Computed properties of AgLiWO4 (C2)

This crystal was modelled from NaLiCrO4 (I-4) by replacing Cr by W, then replacing Na by Ag, then rearranging the Li and W atoms into a pattern of space group C2.

Method
PBEsol: plane-wave DFT (VASP), gave the structure
HSE06: hybrid DFT (VASP), at the PBEsol geometry
PET-OMAD-S: machine-learned potential, relaxed for itself

Computing times, on virtual CPUs of a shared Intel Xeon server
Method | k-points | One run
PBEsol (VASP) | 4×4×4 | 5 min on 2 CPUs
r2SCAN (VASP) | 4×4×4 | 3.5 min on 8 CPUs
CAM-B3LYP (VASP) | 2×2×2 | 5.8 min on 16 CPUs
HSE06 (VASP) | 2×2×2 | 4.1 min on 16 CPUs
PET-OMAD-S | n/a | under 1 s on 1 CPU
One run is the wall time to compute the 21-atom cell from scratch, at fixed geometry with those k-points, plus any analysis of its bands, orbitals and charges, which differs between methods.

An atom moved by 1.2 Å as the cell relaxed, so its bonds may not be those that it was built with. The cell's proportions changed by 29% as it relaxed. Spin-orbit coupling is left out of the properties listed below, though the crystal holds W.

Structure
The crystal is monoclinic, C2 (No. 5), with a = 8.027 Å, b = 7.775 Å, c = 9.955 Å, β = 109.8°. Its sites are Li 4c (0.096, 0.364, 0.834), 2a (0, 0.724, 0); W 2b (0, 0.685, 1/2), 4c (0.163, 0.995, 0.296); O 4c (0.412, 0.999, 0.010), 4c (0.082, 0.491, 0.649), 4c (0.002, 0.873, 0.365), 4c (0.161, 0.840, 0.160), 4c (0.076, 0.185, 0.200), 4c (0.263, 0.136, 0.487); Ag 4c (0.276, 0.423, 0.181), 2b (0, 0.230, 1/2). Li has 4 O at 1.89 to 2.06 Å.

Stability
At 0 K, PET-OMAD-S finds a vibration that is very soft or unstable. In PBEsol another ordering, of space group C2, lies 258 meV/atom lower.

Properties
Band gap (eV): PBEsol gives 0.22, HSE06 gives 1.10
Formation energy (eV/atom): PBEsol gives −1.466
Volume per atom (Å³): PBEsol gives 13.92, PET-OMAD-S gives 13.87